Relaxed structures: Bi2O2S

Films of Bi2O2S with (100) faces were cut to different thicknesses. Each has the bulk's composition, and bare surfaces. The in-plane lattice was held at the bulk's, and all atoms relaxed.

Bi2O2S (Pnnm), relaxed in r2SCAN+rVV10:
{"group": "Pnnm", "cell": {"a": 3.86, "b": 11.913, "c": 3.83}, "sites": [["Bi", "4g", 0.0736, 0.3566, 0], ["O", "4g", 0.0512, 0.2493, 0.5], ["S", "2a", 0, 0, 0]]}

The (100) surface of Bi2O2S (Pnnm), 3.8 Å film, relaxed in HSE06:
10
Lattice="11.9278 0 0 0 3.8347 0 0 0 15.1103" pbc="T T F"
Bi 3.907 0 6.455
Bi 8.021 0 6.455
O 2.622 1.917 6.657
O 9.306 1.917 6.657
S 5.964 1.917 6.87
S 0 0 8.24
O 3.342 0 8.454
O 8.586 0 8.454
Bi 2.057 1.917 8.655
Bi 9.871 1.917 8.655

The (100) surface of Bi2O2S (Pnnm), 3.8 Å film, relaxed in PBEsol:
10
Lattice="11.9066 0 0 0 3.8193 0 0 0 15.1103" pbc="T T F"
Bi 3.922 0 6.464
Bi 7.984 0 6.464
O 2.612 1.91 6.626
O 9.294 1.91 6.626
S 5.953 1.91 6.956
S 0 0 8.155
O 3.341 0 8.485
O 8.566 0 8.484
Bi 2.031 1.91 8.646
Bi 9.876 1.91 8.646

The (100) surface of Bi2O2S (Pnnm), 3.8 Å film, relaxed in r2SCAN:
10
Lattice="11.9641 0 0 0 3.8495 0 0 0 15.1103" pbc="T T F"
Bi 3.939 0 6.466
Bi 8.025 0 6.466
O 2.645 1.925 6.645
O 9.319 1.925 6.645
S 5.982 1.925 6.992
S 0 0 8.119
O 3.337 0 8.466
O 8.627 0 8.466
Bi 2.043 1.925 8.644
Bi 9.921 1.925 8.644

The (100) surface of Bi2O2S (Pnnm), 3.8 Å film, relaxed in r2SCAN+rVV10:
10
Lattice="11.9104 0 0 0 3.8292 0 0 0 15.1103" pbc="T T F"
Bi 3.931 0 6.471
Bi 7.979 0 6.471
O 2.633 1.915 6.642
O 9.277 1.915 6.642
S 5.955 1.915 7.066
S 0 0 8.045
O 3.322 0 8.468
O 8.588 0 8.468
Bi 2.024 1.915 8.639
Bi 9.886 1.915 8.639

The (100) surface of Bi2O2S (Pnnm), 5.7 Å film, relaxed in HSE06:
15
Lattice="11.9278 0 0 0 3.8347 0 0 0 17.0216" pbc="T T F"
S 0.372 0 5.451
O 3.392 1.917 6.256
Bi 9.849 0 6.652
Bi 4.408 0 7.016
Bi 1.374 1.917 7.041
O 10.592 1.917 7.296
O 2.711 0 8.253
S 5.964 1.917 8.511
O 9.217 0 8.768
O 1.336 1.917 9.725
Bi 7.52 0 10.006
Bi 10.554 1.917 9.981
Bi 2.079 0 10.37
O 8.536 1.917 10.766
S 11.556 0 11.571

The (100) surface of Bi2O2S (Pnnm), 5.7 Å film, relaxed in PBEsol:
15
Lattice="11.9066 0 0 0 3.8193 0 0 0 17.0216" pbc="T T F"
S 0.326 0 5.431
O 3.46 1.91 6.18
Bi 9.888 0 6.693
Bi 4.453 0 6.973
Bi 1.421 1.91 7.036
O 10.648 1.91 7.419
O 2.687 0 8.173
S 5.953 1.91 8.511
O 9.22 0 8.848
O 1.259 1.91 9.603
Bi 7.453 0 10.049
Bi 10.485 1.91 9.985
Bi 2.019 0 10.329
O 8.446 1.91 10.842
S 11.58 0 11.591

The (100) surface of Bi2O2S (Pnnm), 5.7 Å film, relaxed in r2SCAN:
15
Lattice="11.9641 0 0 0 3.8495 0 0 0 17.0216" pbc="T T F"
S 0.355 0 5.452
O 3.41 1.925 6.241
Bi 9.878 0 6.653
Bi 4.429 0 6.995
Bi 1.385 1.925 7.057
O 10.622 1.925 7.327
O 2.711 0 8.229
S 5.982 1.925 8.511
O 9.253 0 8.792
O 1.342 1.925 9.694
Bi 7.535 0 10.027
Bi 10.579 1.925 9.965
Bi 2.086 0 10.369
O 8.554 1.925 10.781
S 11.609 0 11.57

The (100) surface of Bi2O2S (Pnnm), 5.7 Å film, relaxed in r2SCAN+rVV10:
15
Lattice="11.9104 0 0 0 3.8292 0 0 0 17.0216" pbc="T T F"
S 0.334 0 5.45
O 3.393 1.915 6.226
Bi 9.814 0 6.666
Bi 4.419 0 6.978
Bi 1.372 1.915 7.057
O 10.57 1.915 7.342
O 2.704 0 8.215
S 5.955 1.915 8.511
O 9.207 0 8.807
O 1.34 1.915 9.679
Bi 7.491 0 10.044
Bi 10.539 1.915 9.964
Bi 2.097 0 10.356
O 8.517 1.915 10.795
S 11.576 0 11.571

The (100) surface of Bi2O2S (Pnnm), 7.6 Å film, relaxed in HSE06:
20
Lattice="11.9278 0 0 0 3.8347 0 0 0 18.9328" pbc="T T F"
O 2.866 1.917 6.398
O 9.062 1.917 6.402
Bi 4.087 0 6.496
Bi 7.842 0 6.501
S 11.926 0 7.016
S 5.962 1.917 7.601
Bi 1.735 1.917 8.199
Bi 10.196 1.917 8.202
O 3.121 0 8.331
O 8.806 0 8.337
O 2.842 1.917 10.596
O 9.085 1.917 10.602
Bi 4.232 0 10.731
Bi 7.699 0 10.734
S 11.926 0 11.332
S 5.962 1.917 11.916
Bi 1.878 1.917 12.432
Bi 10.051 1.917 12.437
O 3.098 0 12.53
O 8.83 0 12.535

The (100) surface of Bi2O2S (Pnnm), 7.6 Å film, relaxed in PBEsol:
20
Lattice="11.9066 0 0 0 3.8193 0 0 0 18.9328" pbc="T T F"
O 2.886 1.91 6.415
O 9.021 1.91 6.417
Bi 4.118 0 6.564
Bi 7.789 0 6.565
S 0 0 7.018
S 5.953 1.91 7.773
Bi 1.709 1.91 8.241
Bi 10.198 1.91 8.243
O 3.113 0 8.399
O 8.794 0 8.4
O 2.84 1.91 10.533
O 9.066 1.91 10.534
Bi 4.244 0 10.69
Bi 7.663 0 10.691
S 0 0 11.16
S 5.953 1.91 11.914
Bi 1.835 1.91 12.368
Bi 10.072 1.91 12.369
O 3.067 0 12.516
O 8.84 0 12.518

The (100) surface of Bi2O2S (Pnnm), 7.6 Å film, relaxed in r2SCAN:
20
Lattice="11.9641 0 0 0 3.8495 0 0 0 18.9328" pbc="T T F"
O 2.887 1.925 6.419
O 9.077 1.925 6.423
Bi 4.107 0 6.527
Bi 7.858 0 6.531
S 11.962 0 7.008
S 5.981 1.925 7.687
Bi 1.727 1.925 8.225
Bi 10.24 1.925 8.228
O 3.12 0 8.364
O 8.843 0 8.369
O 2.861 1.925 10.564
O 9.102 1.925 10.569
Bi 4.258 0 10.705
Bi 7.709 0 10.708
S 11.963 0 11.246
S 5.98 1.925 11.925
Bi 1.876 1.925 12.402
Bi 10.089 1.925 12.406
O 3.095 0 12.51
O 8.869 0 12.514

The (100) surface of Bi2O2S (Pnnm), 7.6 Å film, relaxed in r2SCAN+rVV10:
20
Lattice="11.9104 0 0 0 3.8292 0 0 0 18.9328" pbc="T T F"
O 2.89 1.915 6.449
O 9.021 1.915 6.449
Bi 4.106 0 6.575
Bi 7.804 0 6.575
S 0 0 6.984
S 5.955 1.915 7.801
Bi 1.701 1.915 8.245
Bi 10.21 1.915 8.245
O 3.094 0 8.393
O 8.816 0 8.393
O 2.861 1.915 10.54
O 9.049 1.915 10.539
Bi 4.255 0 10.688
Bi 7.656 0 10.687
S 0 0 11.132
S 5.955 1.915 11.949
Bi 1.849 1.915 12.358
Bi 10.061 1.915 12.358
O 3.066 0 12.484
O 8.845 0 12.484
